Computed properties of Pb2NbTaO6 (P4/mmm)

This crystal was derived from Pb2HfZrO6 (P4/mmm; itself made from PbZrO3 by substitution) by replacing Zr by Ta, then replacing Hf by Nb.

Method
We optimised the atoms and lattice with plane-wave PBEsol in VASP, keeping the symmetry. For comparison we relaxed it with the machine-learned potential SevenNet-0.

Computing times, on virtual CPUs of a shared server
Method | k-points | One run
PBEsol (VASP) | 7×7×4 | 3 min on 1 CPU
SevenNet-0 | n/a | under 1 s on 1 CPU
One run is the wall time to compute the 10-atom cell from scratch, at fixed geometry with those k-points, plus any analysis of its bands, orbitals and charges, which differs between methods.

The density of states is a broadened average over interpolated bands, and can be 20% or more from the value at the Fermi level itself.

Properties
Property | PBEsol | SevenNet-0
Formation energy (eV/atom) | −2.129 | −2.018
Volume per atom (Å³) | 13.19 | 13.77
Bulk modulus (GPa) | n/a | 163
Density of states at E_F (states/eV per atom) | 0.41 | n/a

It has no band gap in PBEsol, and the states at the Fermi level are mainly Nb d, Ta d and Pb p.

Stability
At 0 K, SevenNet-0 finds a vibration that is very soft or unstable.

Structure
The crystal is tetragonal (P4/mmm). Its primitive cell in extended XYZ format, in Å:
10
Lattice="-4.0389 0 0 0 -4.0389 0 0 0 8.0861" pbc="T T T"
O 0 0 2
O 0 -2.019 0
O -2.019 0 0
O 0 0 6.086
O 0 -2.019 4.043
O -2.019 0 4.043
Ta 0 0 0
Nb 0 0 4.043
Pb -2.019 -2.019 2.078
Pb -2.019 -2.019 6.008